Relaxed structures: Ba4Cu2O3S3

In Ba4Cu2O3S3, every S atom was replaced by Se or Te. Each began in the structure of Ba4Cu2O3S3, and the atoms and the lattice relaxed within its symmetry.

Ba4Cu2O3Se3 (Cm), held on the lattice of Ba4Cu2O3S3, relaxed in PBE:
{"group": "Cm", "cell": {"a": 15.627, "b": 4.009, "c": 8.955, "beta": 107.54}, "sites": [["Ba", "2a", 0.1261, 0.5, 0.0376], ["Ba", "2a", 0.1663, 0.5, 0.6396], ["Ba", "2a", 0.3549, 0, 0.4543], ["Ba", "2a", 0.377, 0, 0.9092], ["Cu", "2a", 0.4951, 0.5, 0.218], ["Cu", "2a", 0.496, 0.5, 0.7583], ["O", "2a", 0.1263, 0, 0.8204], ["O", "2a", 0.3629, 0.5, 0.6846], ["O", "2a", 0.4967, 0.5, 0.9957], ["Se", "2a", 0.0117, 0, 0.4962], ["Se", "2a", 0.1528, 0, 0.3314], ["Se", "2a", 0.3344, 0.5, 0.1547]]}
